Relaxed structures: Rb2CrF6

In Rb2CrF6, a fraction x of the Rb atoms was replaced by K. Every composition used one cell of 9 atoms with 2 of these sites, and the atoms and the lattice relaxed.

Rb2CrF6 (Fm-3m), spin-polarized, relaxed in LAK (VASP):
{"group": "Fm-3m", "cell": {"a": 8.383}, "sites": [["Cr", "4a", 0, 0, 0], ["F", "24e", 0, 0, 0.22], ["Rb", "8c", 0.25, 0.25, 0.25]]}

KRbCrF6 (F-43m), spin-polarized, relaxed in LAK (VASP):
{"group": "F-43m", "cell": {"a": 8.225}, "sites": [["Cr", "4a", 0, 0, 0], ["F", "24f", 0, 0, 0.2241], ["K", "4c", 0.25, 0.25, 0.25], ["Rb", "4d", 0.25, 0.25, 0.75]]}

K2CrF6 (Fm-3m), spin-polarized, relaxed in PBEsol (VASP):
{"group": "Fm-3m", "cell": {"a": 8.157}, "sites": [["Cr", "4a", 0, 0, 0], ["F", "24e", 0, 0, 0.224], ["K", "8c", 0.25, 0.25, 0.25]]}

K2CrF6 (Fm-3m), spin-polarized, relaxed in LAK (VASP):
{"group": "Fm-3m", "cell": {"a": 8.023}, "sites": [["Cr", "4a", 0, 0, 0], ["F", "24e", 0, 0, 0.2295], ["K", "8c", 0.25, 0.25, 0.25]]}
